Relaxed structures: Zr2PdNiGe4

In Zr2PdNiGe4, one Ge atom in 16 (next to 3 Ge, 2 Ni, 2 Pd and 2 Zr) was replaced by Si, In or Sb. All runs used one cell of 32 atoms, in which the atoms and the lattice relaxed.

Zr2PdNiGe4 (Pm), relaxed in r2SCAN:
{"group": "Pm", "cell": {"a": 5.517, "b": 3.991, "c": 6.188, "beta": 90.51}, "sites": [["Ge", "1a", 0.1666, 0, 0.5771], ["Ge", "1a", 0.3531, 0, 0.1662], ["Ge", "1b", 0.6644, 0.5, 0.9104], ["Ge", "1b", 0.8679, 0.5, 0.3551], ["Ni", "1b", 0.3059, 0.5, 0.3871], ["Pd", "1a", 0.8209, 0, 0.1111], ["Zr", "1a", 0.6566, 0, 0.6077], ["Zr", "1b", 0.1647, 0.5, 0.8853]]}

Zr2PdNiGe4 (Pm), relaxed in PBEsol:
{"group": "Pm", "cell": {"a": 5.445, "b": 4.003, "c": 6.021, "beta": 90.92}, "sites": [["Ge", "1a", 0.1571, 0, 0.5642], ["Ge", "1a", 0.3588, 0, 0.1511], ["Ge", "1b", 0.6574, 0.5, 0.9248], ["Ge", "1b", 0.8637, 0.5, 0.3707], ["Ni", "1b", 0.3185, 0.5, 0.3806], ["Pd", "1a", 0.8402, 0, 0.1186], ["Zr", "1a", 0.6468, 0, 0.6177], ["Zr", "1b", 0.1574, 0.5, 0.8722]]}

Zr2PdNiGe4 (Pm), relaxed in r2SCAN+rVV10:
{"group": "Pm", "cell": {"a": 5.492, "b": 3.985, "c": 6.139, "beta": 90.67}, "sites": [["Ge", "1a", 0.1635, 0, 0.5735], ["Ge", "1a", 0.3555, 0, 0.1623], ["Ge", "1b", 0.6622, 0.5, 0.9142], ["Ge", "1b", 0.8681, 0.5, 0.3595], ["Ni", "1b", 0.309, 0.5, 0.3851], ["Pd", "1a", 0.8259, 0, 0.1132], ["Zr", "1a", 0.6534, 0, 0.61], ["Zr", "1b", 0.1624, 0.5, 0.8821]]}

Zr2PdNiGe4 (Pm), relaxed in HSE06:
{"group": "Pm", "cell": {"a": 5.461, "b": 3.998, "c": 6.109, "beta": 90.47}, "sites": [["Ge", "1a", 0.1632, 0, 0.5616], ["Ge", "1a", 0.3548, 0, 0.1474], ["Ge", "1b", 0.6595, 0.5, 0.928], ["Ge", "1b", 0.8629, 0.5, 0.373], ["Ni", "1b", 0.3137, 0.5, 0.3741], ["Pd", "1a", 0.8362, 0, 0.1236], ["Zr", "1a", 0.6516, 0, 0.6232], ["Zr", "1b", 0.1581, 0.5, 0.869]]}

Zr2PdNiGe4 (Pm), relaxed in HSEsol:
{"group": "Pm", "cell": {"a": 5.405, "b": 3.973, "c": 6.022, "beta": 90.45}, "sites": [["Ge", "1a", 0.1612, 0, 0.5554], ["Ge", "1a", 0.3562, 0, 0.1417], ["Ge", "1b", 0.6571, 0.5, 0.9345], ["Ge", "1b", 0.862, 0.5, 0.3789], ["Ni", "1b", 0.3178, 0.5, 0.3703], ["Pd", "1a", 0.8416, 0, 0.1275], ["Zr", "1a", 0.6488, 0, 0.6276], ["Zr", "1b", 0.1552, 0.5, 0.864]]}

Si substituting for Ge (next to 3 Ge, 2 Ni, 2 Pd and 2 Zr) in Zr2PdNiGe4 (Pm), 1 in 16, relaxed in r2SCAN:
32
Lattice="-6.0922 0 -5.4571 6.2249 0 -5.562 0.0664 -7.969 -5.5096" pbc="T T T"
Zr 3.892 -7.933 -12.955
Zr -2.245 -7.96 -12.914
Ge -0.353 -5.977 -12.871
Pd 0.894 -7.939 -11.979
Pd 0.894 -4.014 -11.979
Si 2.338 -5.977 -11.689
Ge 3.638 -7.958 -10.162
Zr 5.545 -5.977 -10.174
Ge 3.638 -3.996 -10.162
Ge -2.503 -7.964 -10.097
Zr -0.597 -5.977 -10.115
Ge -2.503 -3.989 -10.097
Zr -0.606 -1.99 -10.109
Ni 2.452 -5.977 -9.373
Ni 2.496 -1.991 -9.359
Ni -3.687 -5.977 -9.305
Ge 1.11 -3.972 -9.06
Ge 1.113 -0.001 -9.067
Ge -5.045 -3.984 -9.014
Zr 3.847 -3.994 -7.456
Ge -0.437 -5.977 -7.361
Zr -2.333 -4.02 -7.393
Ge 5.699 -1.999 -7.398
Ge -0.459 -1.985 -7.346
Pd 0.772 -3.981 -6.476
Ge 2.29 -5.977 -6.26
Ge 2.298 -1.998 -6.274
Ge -3.861 -1.987 -6.222
Zr -0.672 -1.994 -4.6
Ni 2.429 -1.993 -3.849
Ge 1.043 -0.013 -3.551
Pd 0.706 -0.004 -0.967

Si substituting for Ge (next to 3 Ge, 2 Ni, 2 Pd and 2 Zr) in Zr2PdNiGe4 (Pm), 1 in 16, relaxed in PBEsol:
32
Lattice="-5.8918 0 -5.3569 6.0757 0 -5.5218 0.092 -8.0007 -5.4394" pbc="T T T"
Zr 3.914 -7.961 -12.862
Zr -2.056 -7.981 -12.792
Ge -0.182 -6.001 -12.742
Pd 0.973 -7.971 -11.716
Pd 0.973 -4.03 -11.716
Si 2.429 -6.001 -11.593
Ge 3.503 -7.994 -10.107
Zr 5.353 -6.001 -10.108
Ge 3.503 -4.007 -10.107
Ge -2.465 -7.997 -10.008
Zr -0.613 -6.001 -10.018
Ge -2.465 -4.004 -10.008
Zr -0.615 -2 -10.005
Ni 2.39 -6.001 -9.228
Ni 2.434 -1.999 -9.195
Ni -3.582 -6.001 -9.084
Ge 1.035 -3.988 -8.91
Ge 1.037 -0.007 -8.922
Ge -4.947 -3.994 -8.84
Zr 3.836 -4.02 -7.435
Ge -0.295 -6.001 -7.299
Zr -2.162 -4.04 -7.341
Ge -0.332 -1.992 -7.274
Pd 0.832 -3.995 -6.281
Ge 2.359 -2.004 -6.254
Ge 2.348 -6.001 -6.211
Ge -3.625 -1.996 -6.172
Zr -0.707 -2.001 -4.566
Ni 2.342 -2.001 -3.756
Ge 0.943 -0.013 -3.47
Ge -0.424 -2.008 -1.834
Pd 0.74 -0.005 -0.841

Si substituting for Ge (next to 3 Ge, 2 Ni, 2 Pd and 2 Zr) in Zr2PdNiGe4 (Pm), 1 in 16, relaxed in r2SCAN+rVV10:
32
Lattice="-6.0411 0 -5.4248 6.1903 0 -5.5485 0.0746 -7.9532 -5.4867" pbc="T T T"
Zr -2.196 -7.942 -12.872
Zr 3.898 -7.919 -12.924
Ge -0.307 -5.965 -12.827
Pd 0.917 -7.925 -11.903
Pd 0.917 -4.005 -11.903
Si 2.366 -5.965 -11.645
Ge -2.489 -7.948 -10.067
Ge 3.61 -7.943 -10.141
Zr -0.594 -5.965 -10.082
Zr 5.506 -5.965 -10.15
Ge -2.489 -3.981 -10.067
Ge 3.61 -3.987 -10.141
Zr -0.602 -1.987 -10.075
Ni 2.441 -5.965 -9.325
Ni 2.483 -1.987 -9.312
Ni -3.66 -5.965 -9.248
Ge -5.015 -3.975 -8.955
Ge 1.098 -3.964 -9.011
Ge 1.101 -0.002 -9.017
Zr -2.292 -4.011 -7.375
Zr 3.845 -3.988 -7.447
Ge 5.69 -1.995 -7.386
Ge -0.403 -5.965 -7.34
Ge -0.426 -1.982 -7.324
Pd 0.786 -3.973 -6.424
Ge 2.315 -1.995 -6.254
Ge 2.305 -5.965 -6.238
Ge -3.801 -1.981 -6.192
Zr -0.677 -1.989 -4.588
Ni 2.408 -1.989 -3.825
Ge 1.023 -0.013 -3.524
Pd 0.712 -0.003 -0.937

Si substituting for Ge (next to 3 Ge, 2 Ni, 2 Pd and 2 Zr) in Zr2PdNiGe4 (Pm), 1 in 16, relaxed in HSE06:
32
Lattice="-6.0181 0 -5.4034 6.1398 0 -5.4965 0.0608 -7.9907 -5.4499" pbc="T T T"
Zr -2.138 -7.968 -12.802
Zr 3.935 -7.964 -12.841
Ge -0.247 -5.993 -12.758
Pd 0.952 -7.954 -11.759
Pd 0.952 -4.032 -11.759
Si 2.421 -5.993 -11.622
Ge 3.492 -7.986 -10.073
Zr 5.366 -5.993 -10.095
Ge 3.492 -4 -10.073
Ge -2.577 -7.985 -10.007
Zr -0.701 -5.993 -10.037
Ge -2.577 -4.001 -10.007
Zr -0.7 -2.001 -10.026
Ni 2.333 -5.993 -9.276
Ni 2.38 -1.995 -9.218
Ni -3.735 -5.993 -9.128
Ge 0.977 -0.007 -8.955
Ge -5.102 -3.989 -8.909
Ge 0.98 -3.983 -8.949
Zr 3.88 -4.018 -7.398
Ge -0.33 -5.993 -7.306
Zr -2.204 -4.022 -7.344
Ge -0.361 -1.98 -7.28
Pd 0.827 -3.988 -6.321
Ge 2.364 -2.004 -6.25
Ge 2.348 -5.993 -6.194
Ge -3.715 -1.991 -6.204
Zr -0.76 -1.994 -4.576
Ni 2.32 -2.001 -3.768
Ge 0.919 -0.012 -3.499
Ge -0.422 -2.015 -1.831
Pd 0.766 -0.007 -0.871

Si substituting for Ge (next to 3 Ge, 2 Ni, 2 Pd and 2 Zr) in Zr2PdNiGe4 (Pm), 1 in 16, relaxed in HSEsol:
32
Lattice="-5.941 0 -5.353 6.0613 0 -5.4455 0.0601 -7.9368 -5.3993" pbc="T T T"
Zr -2.096 -7.915 -12.695
Zr 3.896 -7.91 -12.734
Ge -0.22 -5.953 -12.648
Pd 0.948 -7.905 -11.631
Pd 0.948 -4 -11.631
Si 2.404 -5.953 -11.512
Ge 3.424 -7.931 -9.99
Zr -0.707 -5.953 -9.953
Zr 5.282 -5.953 -10.011
Ge 3.424 -3.974 -9.99
Ge -2.565 -7.932 -9.925
Ge -2.565 -3.973 -9.925
Zr -0.706 -1.986 -9.941
Ni 2.295 -5.953 -9.169
Ni 2.339 -1.982 -9.119
Ni -3.695 -5.953 -9.031
Ge 0.95 -3.955 -8.856
Ge 0.948 -0.006 -8.865
Zr -2.165 -3.995 -7.289
Zr 3.845 -3.99 -7.342
Ge -0.304 -5.953 -7.246
Ge -0.334 -1.97 -7.221
Pd 0.831 -3.963 -6.243
Ge 2.354 -1.99 -6.194
Ge 2.339 -5.953 -6.143
Ge -3.647 -1.978 -6.148
Zr -0.766 -1.983 -4.542
Ni 2.279 -1.986 -3.72
Ge 0.888 -3.963 -3.466
Ge 0.89 -0.013 -3.457
Ge -0.394 -1.998 -1.822
Pd 0.77 -0.006 -0.844

In substituting for Ge (next to 3 Ge, 2 Ni, 2 Pd and 2 Zr) in Zr2PdNiGe4 (Pm), 1 in 16, relaxed in r2SCAN:
32
Lattice="-6.153 0 -5.4887 6.22 0 -5.5203 0.0335 -8.0508 -5.5045" pbc="T T T"
Ge 1.103 -8.04 -14.551
Zr -2.328 -8.048 -12.889
Ge -0.456 -6.038 -12.825
Pd 0.727 -3.98 -11.946
In 2.366 -6.038 -11.791
Ge 3.6 -8.04 -10.109
Zr -0.71 -6.038 -10.093
Zr 5.53 -6.038 -10.109
Ge -2.576 -4.004 -10.103
Ge 3.6 -4.036 -10.109
Zr -0.672 -1.976 -10.121
Ni -3.712 -6.038 -9.26
Ni 2.414 -2.019 -9.339
Ni 2.415 -6.038 -9.128
Ge 1.054 -4.026 -9.112
Ge -5.117 -4.036 -9.031
Zr 3.895 -0.127 -7.457
Zr 3.825 -4.028 -7.4
Zr -2.291 -3.898 -7.441
Ge -0.456 -1.993 -7.377
Ge -0.545 -6.038 -7.336
Pd 0.739 -8.041 -6.521
Pd 0.739 -4.035 -6.521
Pd 0.694 -0.046 -6.442
Ge 2.244 -2.026 -6.252
Ge 2.245 -6.038 -6.217
Ge -3.943 -1.999 -6.236
Zr -0.706 -2.05 -4.616
Ge -2.61 -0.021 -4.598
Ni 2.381 -2.007 -3.835
Ge 1.021 0.001 -3.608
Ge -0.489 -2.032 -1.873

In substituting for Ge (next to 3 Ge, 2 Ni, 2 Pd and 2 Zr) in Zr2PdNiGe4 (Pm), 1 in 16, relaxed in PBEsol:
32
Lattice="-6.0096 0 -5.4542 6.023 0 -5.4272 0.0067 -8.0735 -5.4407" pbc="T T T"
Ge 0.909 -8.054 -14.379
Ge -0.434 -6.055 -12.723
Pd 0.674 -3.989 -11.744
In 2.301 -6.055 -11.646
Zr -0.774 -1.99 -10.06
Ge 3.393 -8.066 -10.002
Zr -0.797 -6.055 -10.021
Zr 5.265 -6.055 -10
Ge -2.62 -4.017 -10.028
Ge 3.393 -4.044 -10.002
Ni -3.695 -6.055 -9.129
Ni 2.247 -2.027 -9.127
Ge 0.885 -8.061 -8.977
Ge -5.114 -4.056 -8.952
Ge 0.885 -4.049 -8.977
Ni 2.275 -6.055 -8.918
Zr -2.208 -3.917 -7.395
Ge -0.368 -2.013 -7.36
Zr 3.808 -0.12 -7.382
Zr -2.261 -0.026 -7.351
Ge -0.472 -6.055 -7.3
Zr 3.755 -4.01 -7.338
Pd 0.736 -8.063 -6.348
Pd 0.736 -4.047 -6.348
Pd 0.668 -0.048 -6.304
Ge 2.251 -6.055 -6.177
Ge -3.781 -2.016 -6.168
Ge 2.236 -2.021 -6.155
Zr -0.78 -2.047 -4.62
Ge -2.627 -0.02 -4.587
Ni 2.241 -2.01 -3.686
Ge -0.374 -2.024 -1.92

In substituting for Ge (next to 3 Ge, 2 Ni, 2 Pd and 2 Zr) in Zr2PdNiGe4 (Pm), 1 in 16, relaxed in r2SCAN+rVV10:
32
Lattice="-6.0976 0 -5.4601 6.1685 0 -5.4966 0.0354 -8.0384 -5.4783" pbc="T T T"
Ge 1.069 -8.026 -14.478
Ge -0.423 -6.029 -12.777
Pd 0.738 -3.972 -11.865
In 2.369 -6.029 -11.738
Ge 3.547 -8.029 -10.076
Zr -0.719 -6.029 -10.059
Zr 5.464 -6.029 -10.074
Ge -2.578 -4 -10.068
Ge 3.547 -4.029 -10.076
Zr -0.69 -1.977 -10.09
Ni 2.376 -2.015 -9.273
Ni -3.69 -6.029 -9.2
Ge 1.016 -8.036 -9.053
Ni 2.383 -6.029 -9.062
Ge 1.016 -4.022 -9.053
Ge -5.1 -4.031 -8.981
Zr 3.818 -4.016 -7.384
Zr -2.248 -3.899 -7.419
Ge -0.415 -1.994 -7.361
Zr 3.885 -0.12 -7.438
Zr -2.315 -0.004 -7.366
Ge -0.503 -6.029 -7.313
Pd 0.756 -8.032 -6.453
Pd 0.756 -4.026 -6.453
Pd 0.702 -0.047 -6.387
Ge 2.263 -6.029 -6.198
Ge -3.87 -2.002 -6.202
Ge 2.263 -2.017 -6.22
Zr -0.726 -2.042 -4.612
Ge -2.613 -0.02 -4.59
Ni 2.341 -2.004 -3.795
Ge -0.451 -2.025 -1.883

In substituting for Ge (next to 3 Ge, 2 Ni, 2 Pd and 2 Zr) in Zr2PdNiGe4 (Pm), 1 in 16, relaxed in HSE06:
32
Lattice="-6.1377 0 -5.5004 6.0937 0 -5.4078 -0.022 -8.0591 -5.4541" pbc="T T T"
Ge 0.82 -8.049 -14.441
Ge -0.475 -6.044 -12.755
Pd 0.643 -3.968 -11.802
In 2.268 -6.044 -11.624
Zr -0.886 -6.044 -10.052
Zr -0.861 -1.989 -10.088
Ge 3.382 -8.05 -9.967
Zr 5.28 -6.044 -9.998
Ge -2.734 -4.01 -10.028
Ge 3.382 -4.039 -9.967
Ni -3.857 -6.044 -9.202
Ni 2.203 -2.025 -9.168
Ge 0.827 -8.051 -9.029
Ge 0.827 -4.038 -9.029
Ni 2.206 -6.044 -8.887
Zr -2.246 -3.932 -7.396
Ge -0.403 -2.022 -7.377
Zr 3.869 -0.097 -7.35
Zr -2.297 -0.021 -7.353
Ge -0.47 -6.044 -7.32
Zr 3.819 -4.009 -7.307
Pd 0.754 -8.052 -6.385
Pd 0.754 -4.037 -6.385
Pd 0.665 -0.061 -6.348
Ge 2.276 -6.044 -6.175
Ge -3.854 -2.019 -6.219
Ge 2.262 -2.01 -6.173
Zr -0.839 -2.041 -4.634
Ge -2.712 -0.02 -4.574
Ni 2.225 -2.005 -3.714
Ge 0.864 -4.04 -3.533
Ge -0.381 -2.007 -1.923

In substituting for Ge (next to 3 Ge, 2 Ni, 2 Pd and 2 Zr) in Zr2PdNiGe4 (Pm), 1 in 16, relaxed in HSEsol:
32
Lattice="-6.0915 0 -5.5012 5.9486 0 -5.2982 -0.0715 -8.0076 -5.3997" pbc="T T T"
Ge 0.621 -7.996 -14.312
Ge -0.513 -6.006 -12.67
Pd 0.547 -3.942 -11.677
Ge -3.859 -6.006 -11.576
In 2.155 -6.006 -11.456
Zr -1.005 -6.006 -9.988
Zr -0.973 -1.977 -10.025
Zr 5.071 -6.006 -9.875
Ge -2.821 -3.982 -9.937
Ge 3.203 -7.999 -9.822
Ge 3.203 -4.013 -9.822
Ni -3.927 -6.006 -9.107
Ge 0.682 -7.99 -8.955
Ge 0.682 -4.022 -8.955
Ni 2.039 -2.016 -9
Ni 2.048 -6.006 -8.711
Ge -0.392 -2.016 -7.352
Ge -0.469 -6.006 -7.291
Zr -2.246 -3.908 -7.342
Zr -2.282 -0.029 -7.306
Zr 3.738 -3.975 -7.205
Zr 3.774 -0.096 -7.24
Pd 0.711 -7.995 -6.312
Pd 0.711 -4.016 -6.312
Pd 0.618 -0.062 -6.277
Ge -3.815 -2.004 -6.165
Ge 2.205 -2 -6.064
Zr -0.902 -2.027 -4.625
Ge -2.749 -0.022 -4.537
Ni 2.111 -1.988 -3.601
Ge 0.764 -4.016 -3.513
Ge -0.32 -1.988 -1.952

Sb substituting for Ge (next to 3 Ge, 2 Ni, 2 Pd and 2 Zr) in Zr2PdNiGe4 (Pm), 1 in 16, relaxed in r2SCAN:
32
Lattice="-6.2887 0 -5.5421 6.3258 0 -5.5401 0.0185 -7.9994 -5.5411" pbc="T T T"
Ge 1.267 -7.963 -14.816
Zr 3.819 -7.995 -12.949
Ge -0.727 -6 -12.899
Pd 0.579 -3.967 -12.345
Sb 2.112 -6 -11.634
Zr -0.611 -6 -10.114
Zr 5.682 -6 -10.082
Ge -2.514 -3.961 -10.127
Ge 3.765 -3.976 -10.085
Zr -0.59 -2.03 -10.134
Ni -3.713 -6 -9.755
Ni 2.512 -2.016 -9.414
Ge -5.059 -4.036 -9.276
Ni 2.569 -6 -9.172
Ge 1.141 -3.982 -9.019
Zr -2.507 -4.004 -7.408
Zr 3.806 -3.9 -7.37
Ge -0.613 -2.099 -7.374
Ge 5.694 -1.901 -7.373
Zr -2.501 -0.1 -7.371
Ge -0.618 -6 -7.329
Pd 0.56 -0.033 -6.803
Ge 2.165 -6 -6.604
Pd 0.712 -7.989 -6.462
Pd 0.712 -4.01 -6.462
Ge -4.18 -2.072 -6.26
Ge 2.127 -1.928 -6.259
Zr -0.608 -1.969 -4.593
Ge -2.533 -0.038 -4.585
Ge 3.747 -0.024 -4.544
Ni 2.493 -1.984 -3.873
Ge 1.122 -0.018 -3.477

Sb substituting for Ge (next to 3 Ge, 2 Ni, 2 Pd and 2 Zr) in Zr2PdNiGe4 (Pm), 1 in 16, relaxed in PBEsol:
32
Lattice="-6.1247 0 -5.4994 6.1394 0 -5.4732 0.0074 -8.003 -5.4863" pbc="T T T"
Ge 1.061 -7.996 -14.563
Ge -0.649 -6.002 -12.857
Pd 0.561 -3.971 -12.033
Sb 2.134 -6.002 -11.563
Zr -0.675 -6.002 -10.086
Zr 5.467 -6.002 -10.065
Ge -2.56 -3.987 -10.095
Zr -0.652 -2.034 -10.108
Ge 3.614 -3.961 -10.042
Ni -3.696 -6.002 -9.366
Ni 2.4 -2.008 -9.242
Ni 2.5 -6.002 -9.071
Ge -5.079 -4.008 -9.09
Ge 1.027 -7.995 -8.966
Ge 1.027 -4.01 -8.966
Zr -2.403 -3.989 -7.404
Zr 3.719 -3.913 -7.369
Ge -0.521 -2.072 -7.387
Zr -2.413 -0.088 -7.382
Zr 3.729 -0.012 -7.391
Ge -0.528 -6.002 -7.347
Pd 0.553 -0.03 -6.547
Pd 0.695 -7.991 -6.383
Pd 0.695 -4.014 -6.383
Ge 2.212 -6.002 -6.313
Ge -3.99 -2.048 -6.189
Ge 2.142 -1.953 -6.175
Zr -0.66 -1.968 -4.622
Ge -2.568 -0.014 -4.609
Ge 3.607 -0.04 -4.555
Ni 2.392 -1.993 -3.756
Ge -0.528 -1.93 -1.9

Sb substituting for Ge (next to 3 Ge, 2 Ni, 2 Pd and 2 Zr) in Zr2PdNiGe4 (Pm), 1 in 16, relaxed in r2SCAN+rVV10:
32
Lattice="-6.2364 0 -5.5174 6.2815 0 -5.5249 0.0226 -7.9799 -5.5211" pbc="T T T"
Ge 1.233 -7.954 -14.73
Zr 3.804 -7.97 -12.928
Ge -0.7 -5.985 -12.876
Pd 0.582 -3.958 -12.251
Sb 2.128 -5.985 -11.595
Zr -0.614 -5.985 -10.099
Zr 5.64 -5.985 -10.075
Ge -2.516 -3.959 -10.113
Ge 3.737 -3.962 -10.075
Zr -0.589 -2.028 -10.118
Ni -3.701 -5.985 -9.623
Ni 2.495 -2.009 -9.366
Ge -5.049 -4.016 -9.205
Ni 2.564 -5.985 -9.132
Ge 1.121 -3.979 -8.989
Zr -2.477 -4 -7.403
Zr 3.79 -3.883 -7.376
Ge -0.581 -2.096 -7.372
Zr -2.469 -0.107 -7.372
Ge -0.579 -5.985 -7.327
Pd 0.56 -0.032 -6.73
Ge 2.2 -5.985 -6.51
Pd 0.723 -7.967 -6.431
Pd 0.723 -4.003 -6.431
Ge -4.12 -2.066 -6.229
Ge 2.139 -1.924 -6.233
Zr -0.611 -1.962 -4.597
Ge -2.539 -0.031 -4.592
Ge 3.714 -0.028 -4.554
Ni 2.472 -1.981 -3.845
Ge 1.099 -0.011 -3.468
Ge -0.603 -1.894 -1.851

Sb substituting for Ge (next to 3 Ge, 2 Ni, 2 Pd and 2 Zr) in Zr2PdNiGe4 (Pm), 1 in 16, relaxed in HSE06:
32
Lattice="-6.2507 0 -5.5392 6.2317 0 -5.4738 -0.0095 -8.0051 -5.5065" pbc="T T T"
Ge 1.069 -7.992 -14.672
Ge -0.685 -6.004 -12.869
Pd 0.563 -3.966 -12.141
Sb 2.108 -6.004 -11.571
Zr -0.71 -6.004 -10.101
Ge -2.613 -3.983 -10.094
Zr -0.698 -2.032 -10.115
Zr 5.528 -6.004 -10.049
Ge 3.641 -3.971 -10.021
Ni -3.801 -6.004 -9.54
Ni 2.399 -2.01 -9.316
Ge -5.163 -4.016 -9.198
Ni 2.449 -6.004 -9.099
Ge 1.019 -3.992 -9.011
Zr -2.462 -3.997 -7.39
Ge -0.571 -2.076 -7.376
Zr -2.455 -0.074 -7.37
Zr 3.78 -0.006 -7.357
Ge -0.575 -6.004 -7.341
Zr 3.786 -3.929 -7.338
Pd 0.572 -0.037 -6.634
Pd 0.699 -7.994 -6.428
Ge 2.185 -6.004 -6.413
Pd 0.699 -4.014 -6.428
Ge -4.098 -2.042 -6.25
Ge 2.144 -1.961 -6.217
Zr -0.689 -1.971 -4.609
Ge -2.603 -0.019 -4.588
Ge 3.65 -0.031 -4.514
Ni 2.408 -1.993 -3.81
Ge 1.028 -0.01 -3.505
Ge -0.561 -1.927 -1.87

Sb substituting for Ge (next to 3 Ge, 2 Ni, 2 Pd and 2 Zr) in Zr2PdNiGe4 (Pm), 1 in 16, relaxed in HSEsol:
32
Lattice="-6.1689 0 -5.4862 6.162 0 -5.4351 -0.0035 -7.9406 -5.4606" pbc="T T T"
Ge 1.053 -7.928 -14.532
Ge -0.655 -5.955 -12.776
Pd 0.572 -3.935 -12.022
Sb 2.109 -5.955 -11.474
Zr -0.7 -5.955 -10.03
Zr 5.458 -5.955 -9.988
Ge -2.592 -3.954 -10.02
Ge 3.596 -3.933 -9.953
Zr -0.687 -2.019 -10.044
Ni -3.757 -5.955 -9.431
Ni 2.373 -1.992 -9.227
Ge -5.109 -3.982 -9.097
Ni 2.437 -5.955 -9.019
Ge 1.007 -3.965 -8.929
Ge -0.541 -5.955 -7.294
Zr -2.42 -3.967 -7.34
Zr 3.754 -3.888 -7.296
Ge -0.536 -2.063 -7.328
Zr -2.412 -0.082 -7.322
Zr 3.745 -0.003 -7.314
Pd 0.575 -0.035 -6.561
Pd 0.707 -7.926 -6.36
Pd 0.707 -3.985 -6.36
Ge 2.194 -5.955 -6.347
Ge -4.026 -2.028 -6.182
Ge 2.14 -1.942 -6.157
Zr -0.684 -1.951 -4.583
Ge -2.589 -0.017 -4.56
Ge 3.599 -0.038 -4.492
Ni 2.376 -1.978 -3.766
Ge 1.011 -0.006 -3.468
Ge -0.533 -1.907 -1.867
